Computed properties of Au4MnNiGe2S8 (Amm2)

Au4MnNiGe2S8 was modelled from Cu2MnGeS4 (I-42m) by replacing 50% of the Mn by Ni in an ordered pattern, then replacing Cu by Au.

How was it computed?
VASP relaxed the cell in PBEsol, with PBE PAW potentials (S, Mn_pv, Ni, Ge_d, Au), a 520 eV cutoff, Gaussian smearing of 0.1 eV. That geometry also served for the hybrid HSE06 (VASP).

Computing times, on virtual CPUs of a shared Intel Xeon server
Method | k-points | One run
PBEsol (VASP) | 5×5×4 | not given
r2SCAN (GPAW) | 5×5×4 | 10 min on 8 CPUs
TM (VASP) | 5×5×4 | not given
HSE06 (VASP) | 3×3×2 | not given
PBEsol+DMFT (w2dynamics) | 6×6×4 | not given
One run is the wall time to compute the 16-atom cell from scratch, at fixed geometry with those k-points, plus any analysis of its bands, orbitals and charges, which differs between methods. DMFT's k-points and times are for primitive cells, which can have fewer atoms, and one run covers its bands and all the iterations of its loop.

A machine-learned potential finds that this structure, once disturbed, distorts and gains at least 9 meV per atom. The formation energy's elemental references include antiferromagnetic fcc Mn and the S8 molecule. The density of states is a broadened average over interpolated bands, and can be 20% or more from the value at the Fermi level itself. The spins were started parallel, and another order may lie lower.

What does the calculation predict?
Formation energy (eV/atom): PBEsol gives −0.150
Spin moment per atom (μB): PBEsol gives 0.27, HSE06 gives 0.39
Volume per atom (Å³): PBEsol gives 20.17
Density of states within 0.4 eV of E_F (states/eV per atom): PBEsol gives 0.39

It has no band gap in PBEsol, and the states at the Fermi level are mainly S p and Ni d. Dynamical mean-field theory (PBEsol+DMFT in w2dynamics; U = 6 eV and J = 0.76 eV on Mn d; U = 8.5 eV and J = 0.93 eV on Ni d; a static U of 3 eV on S p) describes the paramagnet at 600 K. Such results depend on U and J, and some true Mott insulators stay metals. The paramagnet is a metal whose carriers scatter off the localised d electrons of Mn, so no mass enhancement is given. It has unscreened d moments of up to 4.4 μB.

What is known of its stability?
At 0 K, the machine-learned potential PET-OMat-S finds a vibration that is very soft or unstable.

Where are the atoms?
The crystal is orthorhombic (Amm2). Its primitive cell in extended XYZ format, in Å:
16
Lattice="2.6576 2.6576 -5.6405 2.6576 2.6576 5.6405 5.3815 -5.3815 0" pbc="T T T"
S 3.946 1.37 -1.383
S 6.797 -1.482 4.524
S 1.305 1.305 1.259
S 6.696 1.314 1.31
S 6.751 -1.436 -1.383
S 3.9 1.415 4.524
S 4.01 4.01 1.259
S 4.001 -1.381 1.31
Ni 2.658 2.658 -5.499
Mn 5.348 -0.033 -0.101
Au 2.841 0.174 2.788
Au 7.855 -0.24 2.788
Au 5.555 -2.54 2.788
Au 5.141 2.474 2.788
Ge 2.658 2.658 -0.028
Ge 5.348 -0.033 5.617